Y2Ag2SiGe (P-6m2)

Y2Ag2SiGe was derived from YCuSi (P63/mmc) by replacing Cu by Ag, then making a 1 + 1 superlattice of Si and Ge (0001) planes.

How was it computed?
r2SCAN: meta-GGA DFT (our DFT code), gave the structure
HSE06: hybrid DFT (our DFT code), relaxed for itself
PBEsol: plane-wave DFT (our DFT code), relaxed for itself

Computing times, on virtual CPUs of a shared AMD EPYC server
Method | k-points | One run
r2SCAN (our DFT code) | 10×10×5 | 52 s on 1 CPU
r2SCAN (VASP) | 10×10×5 | not given
PBEsol (our DFT code) | 10×10×5 | 30 s on 1 CPU
r2SCAN+SOC (our DFT code) | 10×10×5 | 85 s on 1 CPU
r2SCAN-L (VASP) | 10×10×5 | not given
HSE06 (our DFT code) | 10×10×5 | 52 s on 8 CPUs
HISS (our DFT code) | 10×10×5 | 44 s on 8 CPUs
One run is the wall time to compute the 6-atom cell from scratch, at fixed geometry with those k-points, plus any analysis of its bands, orbitals and charges, which differs between methods.

A machine-learned potential finds that this structure, once disturbed, distorts and gains at least 54 meV per atom. HSE06 tends to make a metal's bands too wide and its moments too large, so a GGA is often nearer to measurement. The density of states is a broadened average over interpolated bands, and can be 20% or more from the value at the Fermi level itself.

Where are the atoms?
The crystal is hexagonal (P-6m2). Its primitive cell in JSON:
{"lattice_angstrom": [[4.3945, 0.0, 0.0], [-2.1973, 3.8058, 0.0], [0.0, 0.0, 7.5349]], "species": ["Ge", "Si", "Ag", "Ag", "Y", "Y"], "fractional": [[0.3333, 0.6667, 0.75], [0.6667, 0.3333, 0.25], [0.3333, 0.6667, 0.25], [0.6667, 0.3333, 0.75], [0.0, 0.0, 0.0013], [0.0, 0.0, 0.4987]]}

What is known of its stability?
At 0 K, PBEsol finds it unstable, with imaginary vibration at the zone centre (down to 107i cm⁻¹).

What does the calculation predict?
Property | Method and value
Formation energy (eV/atom) | r2SCAN gives −0.629, HSE06 gives −0.634, PBEsol gives −0.631
Volume per atom (Å³) | r2SCAN gives 21.00, HSE06 gives 21.04, PBEsol gives 20.28
Density of states within 0.4 eV of E_F (states/eV per atom) | r2SCAN gives 0.33, HSE06 gives 0.25, PBEsol gives 0.39

It has no band gap in r2SCAN. It has none in HSE06 or HISS either.